Relaxed structures: WNi2Si2

In WNi2Si2, every W atom was replaced by Co, Ru or Pd. Each began in the structure of WNi2Si2, and the atoms and the lattice relaxed within its symmetry.

CoNi2Si2 (I4/mmm), spin-polarized, unstable to distortion according to a learned potential, relaxed in PBEsol (VASP):
{"group": "I4/mmm", "cell": {"a": 3.368, "c": 10.426}, "sites": [["Co", "2a", 0, 0, 0], ["Ni", "4d", 0, 0.5, 0.25], ["Si", "4e", 0, 0, 0.3928]]}

RuNi2Si2 (I4/mmm), unstable to distortion according to a learned potential, relaxed in PBEsol (VASP):
{"group": "I4/mmm", "cell": {"a": 3.432, "c": 10.254}, "sites": [["Ni", "4d", 0, 0.5, 0.25], ["Ru", "2a", 0, 0, 0], ["Si", "4e", 0, 0, 0.3901]]}

PdNi2Si2 (I4/mmm), unstable to distortion according to a learned potential, relaxed in PBEsol (VASP):
{"group": "I4/mmm", "cell": {"a": 3.55, "c": 10.15}, "sites": [["Ni", "4d", 0, 0.5, 0.25], ["Pd", "2a", 0, 0, 0], ["Si", "4e", 0, 0, 0.3882]]}

CoNi2Si2 (I4/mmm), held on the lattice of WNi2Si2, spin-polarized, relaxed in r2SCAN (VASP):
{"group": "I4/mmm", "cell": {"a": 3.451, "c": 10.287}, "sites": [["Co", "2a", 0, 0, 0], ["Ni", "4d", 0, 0.5, 0.25], ["Si", "4e", 0, 0, 0.3902]]}

CoNi2Si2 (I4/mmm), held on the lattice of WNi2Si2, spin-polarized, relaxed in PBEsol (VASP):
{"group": "I4/mmm", "cell": {"a": 3.446, "c": 10.284}, "sites": [["Co", "2a", 0, 0, 0], ["Ni", "4d", 0, 0.5, 0.25], ["Si", "4e", 0, 0, 0.3912]]}
